Relaxed structures: GeSi9

Shear strain was applied to GeSi9 between [100] and [001]. The strain is the decrease of the right angle between them, in hundredths of a radian. Indices refer to the conventional cell of the ordered crystal (Imm2). On the cubic axes of the simpler crystal in which Si and Ge aren't told apart, [001] is of the type <100> and [100] is of the type <110>. Only the atoms relaxed in the strained cells.

GeSi9 (Imm2), +2.25% shear strain between [100] and [001], relaxed in PBEsol (VASP):
{"group": "Cm", "cell": {"a": 6.612, "b": 19.29, "c": 3.866, "beta": 124.47}, "sites": [["Ge", "2a", 0.4995, 0.5, 0.4967], ["Si", "2a", 0.2424, 0.5, 0.7443], ["Si", "4b", 0.0003, 0.2008, 0.4983], ["Si", "4b", 0.2519, 0.3, 0.7541], ["Si", "4b", 0.2522, 0.1018, 0.7544], ["Si", "4b", 0.4997, 0.1007, 0.4977]]}

GeSi9 (Imm2), +4.5% shear strain between [100] and [001], relaxed in PBEsol (VASP):
{"group": "Cm", "cell": {"a": 6.541, "b": 19.29, "c": 3.867, "beta": 123.61}, "sites": [["Ge", "2a", 0.0004, 0, 0.5061], ["Si", "2a", 0.2578, 0, 0.2543], ["Si", "4b", 0.0002, 0.3992, 0.5041], ["Si", "4b", 0.2479, 0.3982, 0.2435], ["Si", "4b", 0.2482, 0.2, 0.2438], ["Si", "4b", 0.4996, 0.2992, 0.5035]]}

GeSi9 (Imm2), +6.75% shear strain between [100] and [001], relaxed in PBEsol (VASP):
{"group": "Cm", "cell": {"a": 6.47, "b": 19.29, "c": 3.868, "beta": 122.74}, "sites": [["Ge", "2a", 0.0001, 0, 0.5088], ["Si", "2a", 0.2581, 0, 0.2527], ["Si", "4b", 0.2482, 0.3982, 0.2415], ["Si", "4b", 0.2485, 0.1999, 0.2417], ["Si", "4b", 0.4993, 0.2992, 0.5052], ["Si", "4b", 0.4999, 0.1008, 0.5059]]}
